Relaxed structures: InGaN2

In InGaN2, every In atom was replaced by Al, Sc or Y. Each began in the structure of InGaN2, and the atoms and the lattice relaxed within its symmetry.

ScGaN2 (P3m1), relaxed in PBEsol:
{"group": "P3m1", "cell": {"a": 3.341, "c": 15.827}, "sites": [["Ga", "1a", 0, 0, 0.1607], ["Ga", "1b", "1/3", "2/3", 0.0018], ["Ga", "1b", "1/3", "2/3", 0.6683], ["N", "1a", 0, 0, 0.0361], ["N", "1a", 0, 0, 0.3736], ["N", "1a", 0, 0, 0.7038], ["N", "1b", "1/3", "2/3", 0.1961], ["N", "1b", "1/3", "2/3", 0.5457], ["N", "1b", "1/3", "2/3", 0.8788], ["Sc", "1a", 0, 0, 0.5065], ["Sc", "1a", 0, 0, 0.8381], ["Sc", "1b", "1/3", "2/3", 0.3305]]}

YGaN2 (P3m1), relaxed in PBEsol:
{"group": "P3m1", "cell": {"a": 3.488, "c": 16.601}, "sites": [["Ga", "1a", 0, 0, 0.1513], ["Ga", "1b", "1/3", "2/3", 0.0045], ["Ga", "1b", "1/3", "2/3", 0.6712], ["N", "1a", 0, 0, 0.034], ["N", "1a", 0, 0, 0.3731], ["N", "1a", 0, 0, 0.7032], ["N", "1b", "1/3", "2/3", 0.1834], ["N", "1b", "1/3", "2/3", 0.5559], ["N", "1b", "1/3", "2/3", 0.8886], ["Y", "1a", 0, 0, 0.5106], ["Y", "1a", 0, 0, 0.8418], ["Y", "1b", "1/3", "2/3", 0.3222]]}

YGaN2 (P3m1), held on the lattice of InGaN2, relaxed in PBEsol:
{"group": "P3m1", "cell": {"a": 3.354, "c": 16.5}, "sites": [["Ga", "1a", 0, 0, 0.1513], ["Ga", "1b", "1/3", "2/3", 0.0053], ["Ga", "1b", "1/3", "2/3", 0.6721], ["N", "1a", 0, 0, 0.0351], ["N", "1a", 0, 0, 0.3734], ["N", "1a", 0, 0, 0.7037], ["N", "1b", "1/3", "2/3", 0.1829], ["N", "1b", "1/3", "2/3", 0.5581], ["N", "1b", "1/3", "2/3", 0.8908], ["Y", "1a", 0, 0, 0.5082], ["Y", "1a", 0, 0, 0.8399], ["Y", "1b", "1/3", "2/3", 0.3193]]}
